Relaxed structures: RuGe

The amount of Li in RuGe was varied, by putting it in place of one Ru atom in cells of 32, 16 and 8 atoms. In each cell the atoms and the lattice relaxed.

Li substituting for Ru in RuGe (P213), 6.25% Li, relaxed in r2SCAN (VASP):
{"group": "R3", "cell": {"a": 13.681, "c": 8.439}, "sites": [["Ge", "3a", 0, 0, 0.8453], ["Ge", "9b", 0.0024, 0.5026, 0.8344], ["Ge", "9b", 0.0213, 0.6343, 0.3885], ["Ge", "9b", 0.026, 0.139, 0.3913], ["Ge", "9b", 0.0283, 0.2206, 0.7195], ["Ge", "9b", 0.1919, 0.052, 0.0494], ["Li", "3a", 0, 0, 0.1558], ["Ru", "9b", 0.0416, 0.335, 0.9564], ["Ru", "9b", 0.0439, 0.842, 0.9521], ["Ru", "9b", 0.1261, 0.1242, 0.6241], ["Ru", "9b", 0.1651, 0.831, 0.4594], ["Ru", "9b", 0.168, 0.7085, 0.9579]]}

Li substituting for Ru in RuGe (P213), 6.25% Li, relaxed in PBEsol (GPAW):
{"group": "R3", "cell": {"a": 13.61, "c": 8.391}, "sites": [["Ge", "3a", 0, 0, 0.8455], ["Ge", "9b", 0.0023, 0.5026, 0.8353], ["Ge", "9b", 0.0208, 0.6341, 0.3882], ["Ge", "9b", 0.0252, 0.1389, 0.3911], ["Ge", "9b", 0.0286, 0.2204, 0.7192], ["Ge", "9b", 0.1926, 0.052, 0.0498], ["Li", "3a", 0, 0, 0.1557], ["Ru", "9b", 0.0425, 0.3365, 0.9557], ["Ru", "9b", 0.0447, 0.843, 0.9514], ["Ru", "9b", 0.1269, 0.1235, 0.6235], ["Ru", "9b", 0.1651, 0.831, 0.4616], ["Ru", "9b", 0.1662, 0.7074, 0.9571]]}

Li substituting for Ru in RuGe (P213), 12.5% Li, relaxed in r2SCAN (VASP):
{"group": "R3", "cell": {"a": 6.811, "c": 16.901}, "sites": [["Ge", "3a", 0, 0, 0.1714], ["Ge", "3a", 0, 0, 0.6671], ["Ge", "9b", 0.0451, 0.2742, 0.9418], ["Ge", "9b", 0.0499, 0.2755, 0.4443], ["Li", "3a", 0, 0, 0.3253], ["Ru", "3a", 0, 0, 0.8147], ["Ru", "9b", 0.0805, 0.6668, 0.7275], ["Ru", "9b", 0.0876, 0.6854, 0.2269]]}

Li substituting for Ru in RuGe (P213), 12.5% Li, relaxed in PBEsol (GPAW):
{"group": "R3", "cell": {"a": 6.781, "c": 16.811}, "sites": [["Ge", "3a", 0, 0, 0.3326], ["Ge", "3a", 0, 0, 0.8287], ["Ge", "9b", 0.1037, 0.3931, 0.7247], ["Ge", "9b", 0.1061, 0.3911, 0.2223], ["Li", "3a", 0, 0, 0.6747], ["Ru", "3a", 0, 0, 0.1844], ["Ru", "9b", 0.0038, 0.7484, 0.9395], ["Ru", "9b", 0.0205, 0.7547, 0.4401]]}

Li substituting for Ru in RuGe (P213), 25% Li, relaxed in r2SCAN (VASP):
{"group": "R3", "cell": {"a": 6.746, "c": 8.552}, "sites": [["Ge", "3a", 0, 0, 0.3391], ["Ge", "9b", 0.1015, 0.7105, 0.5525], ["Li", "3a", 0, 0, 0.6474], ["Ru", "9b", 0.0151, 0.2649, 0.1187]]}

Li substituting for Ru in RuGe (P213), 25% Li, relaxed in PBEsol (GPAW):
{"group": "R3", "cell": {"a": 6.723, "c": 8.509}, "sites": [["Ge", "3a", 0, 0, 0.3389], ["Ge", "9b", 0.101, 0.7093, 0.5531], ["Li", "3a", 0, 0, 0.6469], ["Ru", "9b", 0.0174, 0.2662, 0.1183]]}
